Crystal record: Ba4Ge (I4/m)

This crystal was derived from Ba4Ga (I4/m) by replacing Ga by Ge.

The geometry is from r2SCAN (500 eV cutoff) under symmetry constraints. Values from PBEsol and the machine-learned potential PET-OMAD-S follow a separate relaxation.

Computing times, on virtual CPUs of a shared AMD EPYC server
Method | k-points | One run
r2SCAN | 10×10×10 | 1.8 min on 1 CPU
PBEsol | 10×10×10 | 72 s on 1 CPU
r2SCAN+SOC | 10×10×10 | 91 s on 4 CPUs
PET-OMAD-S | n/a | under 1 s on 1 CPU
One run is the wall time to compute the 5-atom cell from scratch, at fixed geometry with those k-points, plus any analysis of its bands, orbitals and charges, which differs between methods.

The density of states is a broadened average over interpolated bands, and can be 20% or more from the value at the Fermi level itself.

The crystal is tetragonal, I4/m (No. 87), with a = 10.900 Å, c = 4.328 Å. Its sites are Ge 2a (0, 0, 0); Ba 8h (0.2660, 0.4475, 0).

Property | r2SCAN | PBEsol | PET-OMAD-S
Formation energy (eV/atom) | −0.312 | −0.280 | −0.249
Volume per atom (Å³) | 51.43 | 46.38 | 47.56
Bulk modulus (GPa) | 12 | 13 | 11
Density of states at E_F (states/eV per atom) | 0.91 | 0.88 | n/a
Shear modulus (GPa) | 5 | 8 | 7
Highest phonon at Γ (cm⁻¹) | n/a | 129 | 119

It has no band gap in r2SCAN.

At 0 K, PBEsol finds no imaginary vibration at the zone centre.